Relaxed structures: SiP

In a sheet of SiP, a fraction x of the P atoms was replaced by As. Every composition used one cell of 12 atoms with 6 of these sites, and the atoms and the in-plane lattice relaxed.

A sheet of Si3AsP2, relaxed in PBEsol (GPAW) (doubtful: the k-mesh, or the interpolation on it, may be too coarse):
12
Lattice="10.392 -0.0477 0 -0.6052 3.5426 0 0 0 17.7988" pbc="T T F"
As 7.764 1.326 6.411
P 4.294 2.557 7.193
P 0.805 0.137 7.313
Si 6.485 2.931 7.591
Si 9.616 1.643 7.869
Si 4.259 0.728 8.578
Si 2.042 0.349 9.219
Si 6.463 2.927 9.929
Si 9.516 1.626 10.209
P 5.49 0.938 10.495
As 1.406 2.063 10.744
P 8.272 3.236 11.243

A sheet of Si3As2P, relaxed in PBEsol (GPAW) (doubtful: the k-mesh, or the interpolation on it, may be too coarse):
12
Lattice="10.4977 -0.0568 0 -0.6143 3.5955 0 0 0 17.8664" pbc="T T F"
As 7.885 1.347 6.471
As 4.293 2.584 7.086
P 0.811 0.139 7.377
Si 6.576 2.974 7.608
Si 9.737 1.663 7.923
Si 4.271 0.73 8.596
Si 2.068 0.353 9.27
Si 6.486 2.958 9.943
Si 9.647 1.648 10.258
P 5.527 0.944 10.489
As 1.431 2.095 10.781
As 8.338 3.275 11.396

A sheet of Si6As5P, relaxed in PBEsol (GPAW) (doubtful: the k-mesh, or the interpolation on it, may be too coarse):
12
Lattice="10.5765 -0.0556 0 -0.6183 3.6193 0 0 0 17.9001" pbc="T T F"
As 7.892 1.348 6.504
As 4.308 2.598 7.156
As 0.874 0.149 7.258
Si 6.597 2.989 7.642
Si 9.781 1.671 7.912
Si 4.313 0.737 8.666
Si 2.101 0.359 9.312
Si 6.542 2.98 9.975
Si 9.723 1.661 10.249
P 5.601 0.957 10.535
As 1.421 2.105 10.802
As 8.421 3.301 11.391

A sheet of SiAs, relaxed in PBEsol (GPAW) (doubtful: the k-mesh, or the interpolation on it, may be too coarse):
12
Lattice="10.6564 -0.0538 0 -0.6223 3.6424 0 0 0 17.9339" pbc="T T F"
As 7.933 1.355 6.543
As 0.848 0.145 7.242
As 4.363 2.62 7.167
Si 6.645 3.01 7.686
Si 9.848 1.682 7.913
Si 4.328 0.739 8.659
Si 2.107 0.36 9.275
Si 6.621 3.006 10.021
Si 9.825 1.678 10.248
As 5.587 0.955 10.692
As 1.45 2.122 10.766
As 8.536 3.333 11.391
